Relaxed structures: Ga5AlAs6

One point defect at a time was put into Ga5AlAs6: As-on-Ga antisite (site 4 of 5); As vacancy (site 2 of 6); Al interstitial. The perfect cell has 36 atoms. Its lattice was held, and the atoms relaxed.

A neutral As-on-Ga antisite (site 4 of 5) in Ga5AlAs6 (P3m1), 36-atom cell, relaxed in PBEsol (GPAW):
{"group": "P31m", "cell": {"a": 6.945, "c": 19.822}, "sites": [["Al", "3c", 0, 0.332, 0.4995], ["As", "1a", 0, 0, 0.1316], ["As", "1a", 0, 0, 0.4574], ["As", "1a", 0, 0, 0.7918], ["As", "1a", 0, 0, 0.9995], ["As", "2b", "1/3", "2/3", 0.1254], ["As", "2b", "1/3", "2/3", 0.4594], ["As", "2b", "1/3", "2/3", 0.7894], ["As", "3c", 0, 0.3323, 0.6239], ["As", "3c", 0, 0.3353, 0.2928], ["As", "3c", 0, 0.3474, 0.955], ["Ga", "1a", 0, 0, 0.3328], ["Ga", "1a", 0, 0, 0.6671], ["Ga", "2b", "1/3", "2/3", 0.0011], ["Ga", "2b", "1/3", "2/3", 0.3353], ["Ga", "2b", "1/3", "2/3", 0.6651], ["Ga", "3c", 0, 0.336, 0.8309], ["Ga", "3c", 0, 0.3364, 0.1686]]}

A neutral As vacancy (site 2 of 6) in Ga5AlAs6 (P3m1), 36-atom cell, spin-polarized, relaxed in PBEsol (GPAW):
{"group": "P31m", "cell": {"a": 6.945, "c": 19.822}, "sites": [["Al", "1a", 0, 0, 0.5012], ["Al", "2b", "1/3", "2/3", 0.4921], ["As", "1a", 0, 0, 0.6258], ["As", "1a", 0, 0, 0.9574], ["As", "2b", "1/3", "2/3", 0.2912], ["As", "2b", "1/3", "2/3", 0.6194], ["As", "2b", "1/3", "2/3", 0.963], ["As", "3c", 0, 0.6634, 0.7916], ["As", "3c", 0, 0.6754, 0.4523], ["As", "3c", 0, 0.6771, 0.1306], ["Ga", "1a", 0, 0, 0.1893], ["Ga", "1a", 0, 0, 0.8318], ["Ga", "2b", "1/3", "2/3", 0.1677], ["Ga", "2b", "1/3", "2/3", 0.8364], ["Ga", "3c", 0, 0.6625, 0.6652], ["Ga", "3c", 0, 0.6731, 0.0044], ["Ga", "3c", 0, 0.6997, 0.3251]]}

A neutral Al interstitial in Ga5AlAs6 (P3m1), 36-atom cell, relaxed in PBEsol (GPAW):
37
Lattice="0 -6.9452 0 6.0148 -3.4726 0 0 0 19.8223" pbc="T T T"
Ga 4.01 -4.599 1.167
As 4.01 -9.12 2.457
As 1.948 -5.756 2.455
As 0.057 -2.283 2.455
Ga 5.965 -10.376 3.357
Ga 4.01 -6.828 3.369
Ga 2.054 -3.431 3.357
As 6.006 -10.353 5.799
As 4.01 -6.864 5.809
As 2.013 -3.408 5.799
Ga 4.01 -9.186 6.619
Ga 1.998 -5.72 6.619
Ga 0.007 -2.248 6.619
As 4.01 -9.192 9.078
As 2.001 -5.722 9.078
As 0.004 -2.249 9.078
Al 6.013 -10.353 9.886
Al 4.01 -6.876 9.88
Al 2.007 -3.408 9.886
As 0 -6.877 12.342
As 4.01 -6.874 12.335
As 2.005 -3.405 12.342
Ga 4.01 -9.187 13.157
Ga 2.005 -5.721 13.16
Ga 0 -2.249 13.16
As 4.01 -9.178 15.623
As 2.002 -5.724 15.627
As 0.003 -2.252 15.627
Ga 6.004 -10.353 16.404
Ga 4.01 -6.864 16.43
Ga 2.016 -3.408 16.404
As 4.01 -6.853 18.917
As 2.084 -3.459 18.888
As 5.935 -3.459 18.888
Ga 1.889 -5.803 19.724
Ga 0.116 -2.331 19.724
Al 4.01 -9.121 19.763
